Relaxed structures: Mg3Cd5S8

In Mg3Cd5S8, every Mg atom was replaced by Be or Hg. Each began in the structure of Mg3Cd5S8, and the atoms and the lattice relaxed within its symmetry.

Mg3Cd5S8 (R3m), relaxed in vdW-DF-cx (SIESTA):
{"group": "R3m", "cell": {"a": 4.115, "c": 80.327}, "sites": [["Cd", "3a", 0, 0, 0.0002], ["Cd", "3a", 0, 0, 0.1255], ["Cd", "3a", 0, 0, 0.6243], ["Cd", "3a", 0, 0, 0.7496], ["Cd", "3a", 0, 0, 0.8748], ["Mg", "3a", 0, 0, 0.25], ["Mg", "3a", 0, 0, 0.3753], ["Mg", "3a", 0, 0, 0.5006], ["S", "3a", 0, 0, 0.0939], ["S", "3a", 0, 0, 0.2193], ["S", "3a", 0, 0, 0.3445], ["S", "3a", 0, 0, 0.4699], ["S", "3a", 0, 0, 0.5926], ["S", "3a", 0, 0, 0.7179], ["S", "3a", 0, 0, 0.8431], ["S", "3a", 0, 0, 0.9686]]}

Be3Cd5S8 (R3m), relaxed in PBEsol (our DFT code):
{"group": "R3m", "cell": {"a": 3.829, "c": 77.529}, "sites": [["Be", "3a", 0, 0, 0.2481], ["Be", "3a", 0, 0, 0.3746], ["Be", "3a", 0, 0, 0.5011], ["Cd", "3a", 0, 0, 0.0007], ["Cd", "3a", 0, 0, 0.1272], ["Cd", "3a", 0, 0, 0.6211], ["Cd", "3a", 0, 0, 0.7476], ["Cd", "3a", 0, 0, 0.8741], ["S", "3a", 0, 0, 0.0954], ["S", "3a", 0, 0, 0.2217], ["S", "3a", 0, 0, 0.3482], ["S", "3a", 0, 0, 0.4747], ["S", "3a", 0, 0, 0.589], ["S", "3a", 0, 0, 0.7155], ["S", "3a", 0, 0, 0.8421], ["S", "3a", 0, 0, 0.9689]]}

Hg3Cd5S8 (R3m), relaxed in PBEsol (our DFT code):
{"group": "R3m", "cell": {"a": 4.136, "c": 80.84}, "sites": [["Cd", "3a", 0, 0, 0], ["Cd", "3a", 0, 0, 0.1249], ["Cd", "3a", 0, 0, 0.6252], ["Cd", "3a", 0, 0, 0.7502], ["Cd", "3a", 0, 0, 0.8751], ["Hg", "3a", 0, 0, 0.25], ["Hg", "3a", 0, 0, 0.3749], ["Hg", "3a", 0, 0, 0.4999], ["S", "3a", 0, 0, 0.0937], ["S", "3a", 0, 0, 0.2186], ["S", "3a", 0, 0, 0.3435], ["S", "3a", 0, 0, 0.4684], ["S", "3a", 0, 0, 0.594], ["S", "3a", 0, 0, 0.7189], ["S", "3a", 0, 0, 0.8439], ["S", "3a", 0, 0, 0.9688]]}

Hg3Cd5S8 (R3m), relaxed in vdW-DF-cx (SIESTA):
{"group": "R3m", "cell": {"a": 4.174, "c": 81.342}, "sites": [["Cd", "3a", 0, 0, 0.1249], ["Cd", "3a", 0, 0, 0.2498], ["Cd", "3a", 0, 0, 0.3747], ["Cd", "3a", 0, 0, 0.8751], ["Cd", "3a", 0, 0, 0], ["Hg", "3a", 0, 0, 0.5001], ["Hg", "3a", 0, 0, 0.625], ["Hg", "3a", 0, 0, 0.7499], ["S", "3a", 0, 0, 0.0313], ["S", "3a", 0, 0, 0.1561], ["S", "3a", 0, 0, 0.281], ["S", "3a", 0, 0, 0.406], ["S", "3a", 0, 0, 0.5317], ["S", "3a", 0, 0, 0.6566], ["S", "3a", 0, 0, 0.7815], ["S", "3a", 0, 0, 0.9064]]}
